Crystal record: ZnGe2SiTe2 (R3m)

The starting structure is that of GaGeTe (R-3m), with Ga replaced by equal parts of Zn and Si in one ordered arrangement.

VASP relaxed the cell in PBE+D3(BJ), with PBE PAW potentials (Si, Zn, Ge_d, Te), a 500 eV cutoff, Gaussian smearing of 0.1 eV.

Computing times, on virtual CPUs of a shared server
Method | k-points | One run
PBE+D3(BJ) (VASP) | 11×11×11 | 2.2 min on 4 CPUs
One run is the wall time to compute the 6-atom cell from scratch, at fixed geometry with those k-points, plus any analysis of its bands, orbitals and charges, which differs between methods.

The density of states is a broadened average over interpolated bands, and can be 20% or more from the value at the Fermi level itself.

The crystal is trigonal, R3m (No. 160, hexagonal axes), with a = 4.057 Å, c = 32.980 Å. Its sites are Si 3a (0, 0, 0.2489); Zn 3a (0, 0, 0.7537); Ge 3a (0, 0, 0.6793), 3a (0, 0, 0.3214); Te 3a (0, 0, 0.8754), 3a (0, 0, 0.1214).

Property | PBE+D3(BJ)
Formation energy (eV/atom) | 0.051
Volume per atom (Å³) | 26.11
Density of states at E_F (states/eV per atom) | 0.24

It has no band gap in PBE+D3(BJ).

At 0 K, local-orbital LDA in the program CP2K finds no imaginary vibration at the zone centre. In PBE+D3(BJ) it is unstable against its elements.